Crystal record: AgBiNF (P3m1)

This crystal was built from AuSbPF (P3m1; itself made from BeO by substitution) by replacing Sb by Bi, then replacing P by N, then replacing Au by Ag.

How was it computed?
We optimised the atoms and lattice with plane-wave PBE+D3(BJ) in VASP, keeping the symmetry.

Computing times, on virtual CPUs of a shared server
Method | k-points | One run
PBE+D3(BJ) (VASP) | 12×12×6 | 2.9 min on 1 CPU
One run is the wall time to compute the 4-atom cell from scratch, at fixed geometry with those k-points, plus any analysis of its bands, orbitals and charges, which differs between methods.

A machine-learned potential finds that this structure, once disturbed, distorts and gains at least 163 meV per atom. The density of states is a broadened average over interpolated bands, and can be 20% or more from the value at the Fermi level itself. The Fermi velocity is from interpolated bands, which at times puts it 10 to 20% too low.

Where are the atoms?
The crystal is trigonal (P3m1). Its primitive cell in JSON:
{"lattice_angstrom": [[3.5098, 0.0, 0.0], [-1.7549, 3.0395, 0.0], [0.0, 0.0, 6.8655]], "species": ["F", "N", "Bi", "Ag"], "fractional": [[0.6667, 0.3333, 0.8215], [0.3333, 0.6667, 0.3929], [0.3333, 0.6667, 0.066], [0.6667, 0.3333, 0.4746]]}

What is known of its stability?
In PBE+D3(BJ) it is unstable against its elements.

What does the calculation predict?
Method | Formation energy (eV/atom) | Volume per atom (Å³) | Density of states at E_F (states/eV per atom) | Mean Fermi velocity (10⁵ m/s)
PBE+D3(BJ) | 0.086 | 18.31 | 0.51 | 4.9

It has no band gap in PBE+D3(BJ), and the states at the Fermi level are mainly Ag d and N p.